Relaxed structures: Hf3Ge2

In Hf3Ge2, one Ge atom in 12 was replaced by Be, Ti or V. All runs used one cell of 30 atoms, in which the atoms and the lattice relaxed.

Hf3Ge2 (P4/mbm), relaxed in HSEsol:
{"group": "P4/mbm", "cell": {"a": 7.061, "c": 3.688}, "sites": [["Ge", "4g", 0.1302, 0.3698, 0], ["Hf", "2a", 0, 0, 0], ["Hf", "4h", 0.1702, 0.6702, 0.5]]}

Be substituting for Ge in Hf3Ge2 (P4/mbm), 1 in 12, relaxed in r2SCAN:
{"group": "Amm2", "cell": {"a": 11.036, "b": 10.082, "c": 10.016}, "sites": [["Be", "2a", 0, 0, 0.8765], ["Ge", "2a", 0, 0, 0.1193], ["Ge", "4c", 0.3327, 0, 0.8698], ["Ge", "4c", 0.333, 0, 0.1301], ["Ge", "4d", 0, 0.1299, 0.5001], ["Ge", "8f", 0.3317, 0.1296, 0.5009], ["Hf", "2b", 0.5, 0, 0.3302], ["Hf", "2b", 0.5, 0, 0.6705], ["Hf", "4c", 0.1607, 0, 0.6772], ["Hf", "4c", 0.1644, 0, 0.327], ["Hf", "4d", 0, 0.2474, 0.7513], ["Hf", "4e", 0.5, 0.1718, 0], ["Hf", "8f", 0.1652, 0.1705, 0.9974], ["Hf", "8f", 0.3325, 0.2495, 0.2498]]}

Be substituting for Ge in Hf3Ge2 (P4/mbm), 1 in 12, relaxed in PBEsol:
{"group": "Amm2", "cell": {"a": 10.906, "b": 10.026, "c": 9.962}, "sites": [["Be", "2a", 0, 0, 0.8774], ["Ge", "2a", 0, 0, 0.1187], ["Ge", "4c", 0.3326, 0, 0.8704], ["Ge", "4c", 0.333, 0, 0.1295], ["Ge", "4d", 0, 0.1293, 0.4999], ["Ge", "8f", 0.3315, 0.129, 0.501], ["Hf", "2b", 0.5, 0, 0.3296], ["Hf", "2b", 0.5, 0, 0.671], ["Hf", "4c", 0.1607, 0, 0.6777], ["Hf", "4c", 0.1645, 0, 0.3261], ["Hf", "4d", 0, 0.2473, 0.7512], ["Hf", "4e", 0.5, 0.1725, 0.0001], ["Hf", "8f", 0.1652, 0.1711, 0.9975], ["Hf", "8f", 0.3325, 0.2495, 0.2499]]}

Be substituting for Ge in Hf3Ge2 (P4/mbm), 1 in 12, relaxed in HSEsol:
{"group": "Amm2", "cell": {"a": 10.957, "b": 10.021, "c": 9.959}, "sites": [["Be", "2a", 0, 0, 0.8763], ["Ge", "2a", 0, 0, 0.1192], ["Ge", "4c", 0.3324, 0, 0.8702], ["Ge", "4c", 0.333, 0, 0.1298], ["Ge", "4d", 0, 0.1297, 0.5001], ["Ge", "8f", 0.3318, 0.1293, 0.5009], ["Hf", "2b", 0.5, 0, 0.33], ["Hf", "2b", 0.5, 0, 0.6708], ["Hf", "4c", 0.1609, 0, 0.6767], ["Hf", "4c", 0.1644, 0, 0.3269], ["Hf", "4d", 0, 0.2476, 0.7512], ["Hf", "4e", 0.5, 0.1719, 0.0001], ["Hf", "8f", 0.1654, 0.1708, 0.9976], ["Hf", "8f", 0.3325, 0.2495, 0.2499]]}

Be substituting for Ge in Hf3Ge2 (P4/mbm), 1 in 12, relaxed in HSE06:
{"group": "Amm2", "cell": {"a": 11.07, "b": 10.095, "c": 10.031}, "sites": [["Be", "2a", 0, 0, 0.8758], ["Ge", "2a", 0, 0, 0.1193], ["Ge", "4c", 0.3327, 0, 0.8697], ["Ge", "4c", 0.333, 0, 0.1302], ["Ge", "4d", 0, 0.1301, 0.5002], ["Ge", "8f", 0.3318, 0.1297, 0.5009], ["Hf", "2b", 0.5, 0, 0.3303], ["Hf", "2b", 0.5, 0, 0.6704], ["Hf", "4c", 0.1607, 0, 0.6769], ["Hf", "4c", 0.1643, 0, 0.3272], ["Hf", "4d", 0, 0.2476, 0.7514], ["Hf", "4e", 0.5, 0.1717, 0.0001], ["Hf", "8f", 0.1653, 0.1703, 0.9974], ["Hf", "8f", 0.3324, 0.2495, 0.2499]]}

Ti substituting for Ge in Hf3Ge2 (P4/mbm), 1 in 12, relaxed in r2SCAN:
{"group": "Amm2", "cell": {"a": 11.009, "b": 10.133, "c": 10.169}, "sites": [["Ge", "2a", 0, 0, 0.1301], ["Ge", "4c", 0.328, 0, 0.8686], ["Ge", "4c", 0.3345, 0, 0.1322], ["Ge", "4d", 0, 0.1302, 0.4955], ["Ge", "8f", 0.3355, 0.1305, 0.5006], ["Hf", "2b", 0.5, 0, 0.3307], ["Hf", "2b", 0.5, 0, 0.6717], ["Hf", "4c", 0.1649, 0, 0.6645], ["Hf", "4c", 0.1679, 0, 0.3309], ["Hf", "4d", 0, 0.248, 0.7477], ["Hf", "4e", 0.5, 0.1679, 0.9996], ["Hf", "8f", 0.1694, 0.1727, 0.0028], ["Hf", "8f", 0.3363, 0.2495, 0.2501], ["Ti", "2a", 0, 0, 0.8759]]}

Ti substituting for Ge in Hf3Ge2 (P4/mbm), 1 in 12, relaxed in PBEsol:
{"group": "Amm2", "cell": {"a": 10.893, "b": 10.069, "c": 10.108}, "sites": [["Ge", "2a", 0, 0, 0.1301], ["Ge", "4c", 0.3282, 0, 0.8691], ["Ge", "4c", 0.3344, 0, 0.1316], ["Ge", "4d", 0, 0.1295, 0.4957], ["Ge", "8f", 0.3357, 0.1301, 0.5004], ["Hf", "2b", 0.5, 0, 0.3298], ["Hf", "2b", 0.5, 0, 0.6724], ["Hf", "4c", 0.1655, 0, 0.6651], ["Hf", "4c", 0.1679, 0, 0.3306], ["Hf", "4d", 0, 0.2478, 0.7478], ["Hf", "4e", 0.5, 0.1684, 0.9995], ["Hf", "8f", 0.169, 0.1728, 0.0029], ["Hf", "8f", 0.3358, 0.2495, 0.25], ["Ti", "2a", 0, 0, 0.8757]]}

Ti substituting for Ge in Hf3Ge2 (P4/mbm), 1 in 12, relaxed in HSEsol:
{"group": "Amm2", "cell": {"a": 10.925, "b": 10.07, "c": 10.106}, "sites": [["Ge", "2a", 0, 0, 0.1296], ["Ge", "4c", 0.3276, 0, 0.8692], ["Ge", "4c", 0.3344, 0, 0.1317], ["Ge", "4d", 0, 0.1295, 0.4955], ["Ge", "8f", 0.3356, 0.13, 0.5007], ["Hf", "2b", 0.5, 0, 0.3302], ["Hf", "2b", 0.5, 0, 0.672], ["Hf", "4c", 0.1648, 0, 0.6649], ["Hf", "4c", 0.1681, 0, 0.3307], ["Hf", "4d", 0, 0.2482, 0.7477], ["Hf", "4e", 0.5, 0.1682, 0.9999], ["Hf", "8f", 0.1694, 0.1732, 0.0025], ["Hf", "8f", 0.3369, 0.2495, 0.2501], ["Ti", "2a", 0, 0, 0.8763]]}

Ti substituting for Ge in Hf3Ge2 (P4/mbm), 1 in 12, relaxed in HSE06:
{"group": "Amm2", "cell": {"a": 11.026, "b": 10.153, "c": 10.187}, "sites": [["Ge", "2a", 0, 0, 0.1297], ["Ge", "4c", 0.3274, 0, 0.8687], ["Ge", "4c", 0.3345, 0, 0.1321], ["Ge", "4d", 0, 0.1299, 0.4952], ["Ge", "8f", 0.3356, 0.1304, 0.5007], ["Hf", "2b", 0.5, 0, 0.3308], ["Hf", "2b", 0.5, 0, 0.6716], ["Hf", "4c", 0.1644, 0, 0.6645], ["Hf", "4c", 0.1681, 0, 0.3309], ["Hf", "4d", 0, 0.2481, 0.7477], ["Hf", "4e", 0.5, 0.1678, 0.9998], ["Hf", "8f", 0.1696, 0.1731, 0.0026], ["Hf", "8f", 0.3372, 0.2494, 0.25], ["Ti", "2a", 0, 0, 0.8765]]}

V substituting for Ge in Hf3Ge2 (P4/mbm), 1 in 12, relaxed in r2SCAN:
{"group": "Amm2", "cell": {"a": 11.048, "b": 10.089, "c": 10.124}, "sites": [["Ge", "2a", 0, 0, 0.1299], ["Ge", "4c", 0.332, 0, 0.8681], ["Ge", "4c", 0.3341, 0, 0.1312], ["Ge", "4d", 0, 0.1293, 0.4961], ["Ge", "8f", 0.3335, 0.1306, 0.5006], ["Hf", "2b", 0.5, 0, 0.3309], ["Hf", "2b", 0.5, 0, 0.6692], ["Hf", "4c", 0.1619, 0, 0.6717], ["Hf", "4c", 0.1677, 0, 0.3301], ["Hf", "4d", 0, 0.2457, 0.7491], ["Hf", "4e", 0.5, 0.1698, 0.9997], ["Hf", "8f", 0.1672, 0.1696, 0.9996], ["Hf", "8f", 0.337, 0.249, 0.2499], ["V", "2a", 0, 0, 0.8774]]}

V substituting for Ge in Hf3Ge2 (P4/mbm), 1 in 12, relaxed in PBEsol:
{"group": "Amm2", "cell": {"a": 10.935, "b": 10.026, "c": 10.064}, "sites": [["Ge", "2a", 0, 0, 0.1297], ["Ge", "4c", 0.3325, 0, 0.8686], ["Ge", "4c", 0.3342, 0, 0.1308], ["Ge", "4d", 0, 0.129, 0.4963], ["Ge", "8f", 0.3334, 0.1302, 0.5006], ["Hf", "2b", 0.5, 0, 0.3303], ["Hf", "2b", 0.5, 0, 0.6697], ["Hf", "4c", 0.1624, 0, 0.6722], ["Hf", "4c", 0.1675, 0, 0.3296], ["Hf", "4d", 0, 0.2455, 0.749], ["Hf", "4e", 0.5, 0.1705, 0.9998], ["Hf", "8f", 0.167, 0.1696, 0.9994], ["Hf", "8f", 0.3364, 0.2491, 0.25], ["V", "2a", 0, 0, 0.8776]]}

V substituting for Ge in Hf3Ge2 (P4/mbm), 1 in 12, relaxed in HSEsol:
{"group": "Amm2", "cell": {"a": 10.957, "b": 10.026, "c": 10.067}, "sites": [["Ge", "2a", 0, 0, 0.1297], ["Ge", "4c", 0.3315, 0, 0.8685], ["Ge", "4c", 0.334, 0, 0.1308], ["Ge", "4d", 0, 0.1285, 0.496], ["Ge", "8f", 0.3336, 0.1301, 0.5006], ["Hf", "2b", 0.5, 0, 0.3306], ["Hf", "2b", 0.5, 0, 0.6694], ["Hf", "4c", 0.1617, 0, 0.672], ["Hf", "4c", 0.1678, 0, 0.3298], ["Hf", "4d", 0, 0.2456, 0.7491], ["Hf", "4e", 0.5, 0.1701, 0.9999], ["Hf", "8f", 0.1669, 0.17, 0.9996], ["Hf", "8f", 0.3378, 0.249, 0.25], ["V", "2a", 0, 0, 0.8774]]}

V substituting for Ge in Hf3Ge2 (P4/mbm), 1 in 12, relaxed in HSE06:
{"group": "Amm2", "cell": {"a": 11.06, "b": 10.107, "c": 10.145}, "sites": [["Ge", "2a", 0, 0, 0.1299], ["Ge", "4c", 0.3315, 0, 0.8681], ["Ge", "4c", 0.334, 0, 0.1311], ["Ge", "4d", 0, 0.1288, 0.4959], ["Ge", "8f", 0.3336, 0.1305, 0.5006], ["Hf", "2b", 0.5, 0, 0.331], ["Hf", "2b", 0.5, 0, 0.6691], ["Hf", "4c", 0.1614, 0, 0.6718], ["Hf", "4c", 0.1678, 0, 0.3301], ["Hf", "4d", 0, 0.2455, 0.7492], ["Hf", "4e", 0.5, 0.1696, 0.9998], ["Hf", "8f", 0.1669, 0.1698, 0.9997], ["Hf", "8f", 0.3381, 0.2489, 0.2499], ["V", "2a", 0, 0, 0.8771]]}
